IrRu7Ge2Si6 (Pm)

This crystal was built from IrNi7Ge2Si6 (Pm; itself made from NiSi by substitution) by replacing Ni by Ru.

Structure relaxed by PBE in a DFT program. Relaxed separately: the machine-learned potential PET-OMat-S and r2SCAN.

Computing times, on virtual CPUs of a shared Intel Xeon (Granite Rapids) server
Method | k-points | One run
PBE | 6×9×3 | 1.7 min on 4 CPUs
r2SCAN | 6×9×3 | 2 min on 4 CPUs
PET-OMat-S | n/a | under 1 s on 1 CPU
One run is the wall time to compute the 16-atom cell from scratch, at fixed geometry with those k-points, plus any analysis of its bands, orbitals and charges, which differs between methods.

The cell's proportions changed by 27% as it relaxed. The density of states is a broadened average over interpolated bands, and can be 20% or more from the value at the Fermi level itself.

Method | Formation energy (eV/atom) | Volume per atom (Å³) | Bulk modulus (GPa) | Density of states within 0.4 eV of E_F (states/eV per atom)
PBE | −0.485 | 14.04 | n/a | 0.59
PET-OMat-S | −0.488 | 14.02 | 208 | n/a
r2SCAN | −0.510 | 13.78 | n/a | 0.53

It has no band gap in PBE, and the states at the Fermi level are mainly Ru d.

At 0 K, PET-OMat-S finds no imaginary vibration in a supercell of 32 atoms.

The crystal is monoclinic (Pm). Its primitive cell in fractional coordinates:
a, b, c = 5.824, 3.001, 12.855 Å; α, β, γ = 90°, 89.57°, 90°
Si 0.187 0.5 0.7207
Si 0.8106 0 0.7751
Si 0.6877 0.5 0.5269
Si 0.3158 0 0.9745
Si 0.1829 0.5 0.2246
Si 0.8171 0 0.2761
Ru 0.4908 0 0.6529
Ru 0.5076 0.5 0.8471
Ru 0.9844 0 0.6022
Ru 0.4873 0 0.1556
Ru 0.5136 0.5 0.3454
Ru 0.9989 0 0.102
Ru 0.0021 0.5 0.3989
Ge 0.689 0.5 0.028
Ge 0.3107 0 0.4736
Ir 0.0145 0.5 0.8963